Orthorhombic AuSbF4 from first principles

The starting structure is that of MgF2 (P4_2/mnm), with Mg replaced by equal parts of Au and Sb in one ordered arrangement.

r2SCAN+D3(BJ): meta-GGA DFT (VASP), gave the structure
G0W0@LDA: many-body GW (ABINIT), at the r2SCAN+D3(BJ) geometry
rev-vdW-DF2: plane-wave DFT (Quantum ESPRESSO), relaxed for itself

Computing times, on virtual CPUs of a shared Intel Xeon server
Method | k-points | One run
r2SCAN+D3(BJ) (VASP) | 5×5×7 | not given
r2SCAN+D3(BJ) (GPAW) | 5×5×7 | 2.5 min on 2 CPUs
rev-vdW-DF2 (Quantum ESPRESSO) | 5×5×7 | not given
r2SCAN+D3(BJ) (GPAW, second run) | 5×5×7 | 75 s on 4 CPUs
HSE06@PBE (GPAW) | 3×3×4 | 86 s on 2 CPUs
G0W0@LDA (ABINIT) | 2×2×3 | not given
One run is the wall time to compute the 6-atom cell from scratch, at fixed geometry with those k-points, plus any analysis of its bands, orbitals and charges, which differs between methods.

A machine-learned potential finds that this structure, once disturbed, distorts and gains at least 159 meV per atom. The G0W0@LDA k-mesh misses a band edge, which was reached by a step of 0.11 eV along the r2SCAN+D3(BJ) bands.

data_AuSbF4
_symmetry_space_group_name_H-M 'Cmmm'
_symmetry_Int_Tables_number 65
_cell_length_a 7.395
_cell_length_b 7.944
_cell_length_c 3.646
_cell_angle_alpha 90
_cell_angle_beta 90
_cell_angle_gamma 90
loop_
_atom_site_label
_atom_site_fract_x
_atom_site_fract_y
_atom_site_fract_z
F1 0.2879 0 0
F2 0 0.1666 0.5
Sb1 0 0 0
Au1 0 0.5 0.5

Method | Band gap (eV) | Formation energy (eV/atom) | Volume per atom (Å³) | Harmonic-mean electron mass (m_e)
r2SCAN+D3(BJ) | 0.72 | −1.556 | 17.85 | 0.642
G0W0@LDA | 2.42 | n/a | n/a | n/a
rev-vdW-DF2 | 0.52 | −1.475 | 18.62 | n/a

In r2SCAN+D3(BJ) the gap is indirect; the valence edge is mainly Au d and F p; the conduction edge is mainly Au s and Sb p.

At 0 K, the machine-learned potential PET-MAD-S 1.6+D3(BJ) finds it unstable, with imaginary vibration at the zone centre (down to 245i cm⁻¹).